Trigonal KMnBr6 from first principles

KMnBr6 was built from KReBr6 (R-3) by replacing Re by Mn.

Method
The geometry is from r2SCAN (VASP, 500 eV cutoff) under symmetry constraints. Values from PBEsol (VASP) and the machine-learned potential PET-OMat-S follow a separate relaxation.

Computing times, on virtual CPUs of a shared Intel Xeon server
Method | k-points | One run
r2SCAN (VASP) | 6×6×6 | not given
r2SCAN (GPAW) | 6×6×6 | 7.5 min on 8 CPUs
PBEsol (VASP) | 6×6×6 | not given
r2SCAN+SOC (VASP) | 6×6×6 | not given
PET-OMat-S | n/a | under 1 s on 1 CPU
PBEsol+DMFT (w2dynamics) | 6×6×6 | not given
One run is the wall time to compute the 8-atom cell from scratch, at fixed geometry with those k-points, plus any analysis of its bands, orbitals and charges, which differs between methods. DMFT's k-points and times are for primitive cells, which can have fewer atoms, and one run covers its bands and all the iterations of its loop.

A machine-learned potential finds that this structure, once disturbed, distorts and gains at least 64 meV per atom. r2SCAN tends to overstate a metal's moments. r2SCAN often misses the gap of magnetic compounds like this one. The formation energy's elemental references include the Br2 molecule and antiferromagnetic fcc Mn. The density of states is a broadened average over interpolated bands, and can be 20% or more from the value at the Fermi level itself. The spins were started parallel, and another order may lie lower.

Structure
The crystal is trigonal (R-3). Its primitive cell in extended XYZ format, in Å:
8
Lattice="3.4907 2.0154 -6.1472 0 -4.0307 -6.1472 -3.4907 2.0154 -6.1472" pbc="T T T"
K 0 0 0
Br -1.913 0.567 -10.611
Br 1.913 -0.567 -7.83
Br 0.465 -1.94 -10.611
Br -0.465 1.94 -7.83
Br 1.448 1.373 -10.611
Br -1.448 -1.373 -7.83
Mn 0 0 -9.221

Stability
At 0 K, PET-OMat-S finds almost no stiffness against one strain.

Properties
Formation energy (eV/atom): r2SCAN gives −1.007, PBEsol gives −0.860, PET-OMat-S gives −0.882
Spin moment per atom (μB): r2SCAN gives 0.38, PBEsol gives 0.39
Volume per atom (Å³): r2SCAN gives 32.43, PBEsol gives 30.88, PET-OMat-S gives 33.88
Density of states at E_F (states/eV per atom): r2SCAN gives 1.03, PBEsol gives 0.90

It has no band gap in r2SCAN, and the states at the Fermi level are mainly Br p. In GPAW, r2SCAN converged to another spin state. OFR2 in the program VASP has no result, as it failed a test of convergence. The hybrid HSE06 in the program VASP has no result, as it failed a test of convergence. Dynamical mean-field theory (PBEsol+DMFT in w2dynamics; U = 6.8 eV and J = 0.76 eV on Mn d; a static U of 3 eV on Br p) describes the paramagnet at 600 K. Such results depend on U and J, and some true Mott insulators stay metals. The paramagnet is a metal whose carriers scatter off the localised d electrons of Mn, so no mass enhancement is given. It has unscreened d moments of up to 3.3 μB.